Relaxed structures: ZnIn2S4

The amount of Sn in ZnIn2S4 was varied, by putting it in place of one In atom (6-fold site) in cells of 28 and 14 atoms. In each cell the atoms and the lattice relaxed.

Sn substituting for In (6-fold site) in ZnIn2S4 (R3m), 12.5% Sn, spin-polarized, relaxed in PBE+D3(BJ) (VASP):
{"group": "R3m", "cell": {"a": 7.786, "c": 36.59}, "sites": [["In", "3a", 0, 0, 0.0628], ["In", "9b", 0.0025, 0.5012, 0.0619], ["In", "9b", 0.1671, 0.3342, 0.171], ["S", "3a", 0, 0, 0.1298], ["S", "3a", 0, 0, 0.5393], ["S", "3a", 0, 0, 0.7003], ["S", "3a", 0, 0, 0.9562], ["S", "9b", 0.0023, 0.5011, 0.6995], ["S", "9b", 0.0086, 0.5043, 0.1289], ["S", "9b", 0.167, 0.3339, 0.2906], ["S", "9b", 0.1702, 0.3404, 0.8733], ["Sn", "3a", 0, 0, 0.8381], ["Zn", "3a", 0, 0, 0.6089], ["Zn", "9b", 0.1672, 0.3343, 0.9426]]}

Sn substituting for In (6-fold site) in ZnIn2S4 (R3m), 25% Sn, spin-polarized, relaxed in PBE+D3(BJ) (VASP):
14
Lattice="1.9462 3.3709 0 -1.9462 3.3709 0 0 2.2472 24.5473" pbc="T T T"
S 0 4.494 1.16
In 0 6.742 2.231
S 0 6.742 4.676
Sn 0 4.494 6.287
S 0 2.247 7.692
Zn 0 2.247 10.21
S 0 4.494 10.734
S 0 2.247 13.537
In 0 4.494 14.61
S 0 4.494 17.058
In 0 2.247 18.586
S 0 6.742 19.839
Zn 0 6.742 22.391
S 0 2.247 22.913
